Crystal record: La6Cr6P17 (Fmm2)

The starting structure is that of La6Ni6P17 (I-43m), with Ni replaced by Cr.

Method
VASP relaxed the atoms and the lattice in PBE, with PBE PAW potentials (P, Cr_pv, La), a 520 eV cutoff, Gaussian smearing of 0.1 eV and 4×4×4 k-points along the computed cell's own vectors. The spins are collinear and spin–orbit coupling is left out, so no moment has an orbital part. An atom's moment is the part within a sphere round it, so the atoms' moments needn't add up to the cell's. In a test, such moments on V to Ni lay typically 0.2 to 0.4 μB from measured ordered moments. In a test, a search of spin orders like the one below ended with antiparallel spins for three in four known antiferromagnets, and with parallel ones for seven in eight ferromagnets.

Computing times, on virtual CPUs of a shared Intel Xeon server
Method | k-points | Work | Runs | Total CPU time
PBE (VASP) | 4×4×4 | 1 cell of 29 atoms, relaxed | 15 | 34 h
A total includes any relaxation, mostly from another method's geometry, and further runs for band edges, spin states, other properties or references, whose cells and meshes can differ.

A machine-learned potential finds that the relaxed structure, once disturbed, distorts and gains about 6 meV per atom or more. The relaxed crystal lies within 0.1 Å of the higher symmetry I-42m. In a test of crystals so near a higher symmetry, about one in twenty had stopped over 1 meV per atom short of its minimum. The PBE formation energy is against the pure elements, each relaxed by the same method, and has no fitted corrections. In a test on known compounds, such values lay typically 0.05 eV per atom from measured enthalpies, and over 0.18 in one case of ten. It doesn't show whether the crystal is stable against other compounds.

Results
Property | Method and value
Net spin moment of the 29-atom cell | PBE gives 0.01 μB
Formation energy | PBE gives −0.678 eV/atom
Volume | PBE gives 19.80 Å³ per atom

In PBE the state given has antiparallel spins that cancel, and no gap or one of under 0.1 eV. Its spins started with sizes of 3 μB on Cr. The crystal was first relaxed from a start with parallel spins, and two other patterns of signs were then tried at that geometry. The lower lay 34 meV per atom of Cr below the first state, so it was relaxed in its turn and is the one given. The first had parallel spins, with a net moment of 21.17 μB for this cell. An order that wasn't tried may lie lower. The relaxation kept the symmetry of the atoms and their starting spins. Any distortions of under 0.02 Å were then averaged out. The crystal started in the space group I-43m and ended in Fmm2. That change may belong to this one state at 0 K, and need not be seen in a sample.

Structure
The crystal is orthorhombic (Fmm2). Its 29-atom cell in POSCAR format:
La6Cr6P17
1.0
-5.1973 5.3198 5.1973
5.1929 -5.3198 5.1929
5.1973 5.3198 -5.1973
P Cr La
17 6 6
Direct
0 0 0
0.5697 0.5607 0.5697
0.009 0.4393 0.009
0.4295 0 0.9907
0.9907 0 0.4295
0.3747 0.361 0.5997
0.987 0.2273 0.6214
0.2078 0 0.6295
0.7923 0.4226 0.7923
0.3941 0.7727 0.7597
0.5997 0.361 0.3747
0.0137 0.639 0.2387
0.7597 0.7727 0.3941
0.6214 0.2273 0.987
0.2387 0.639 0.0137
0.3697 0.5774 0.3697
0.6295 0 0.2078
0.7515 0.5 0.2515
0.2964 0.7965 0.4999
0.7034 0.2035 0.4999
0.4999 0.2035 0.7034
0.4999 0.7965 0.2964
0.2515 0.5 0.7515
0.7267 0 0.7267
0.2915 0.2881 0.0021
0.7139 0.7119 0.0033
0.0021 0.2881 0.2915
0.0033 0.7119 0.7139
0.2727 0 0.2727

Spin moments in μB, in the same order of atoms:
PBE: 0.00 0.00 0.00 0.00 0.00 0.06 0.00 0.00 0.00 0.00 −0.06 −0.06 0.00 0.00 0.06 0.00 0.00 2.93 2.63 2.63 −2.62 −2.62 −2.93 0.00 −0.01 −0.01 0.01 0.01 0.00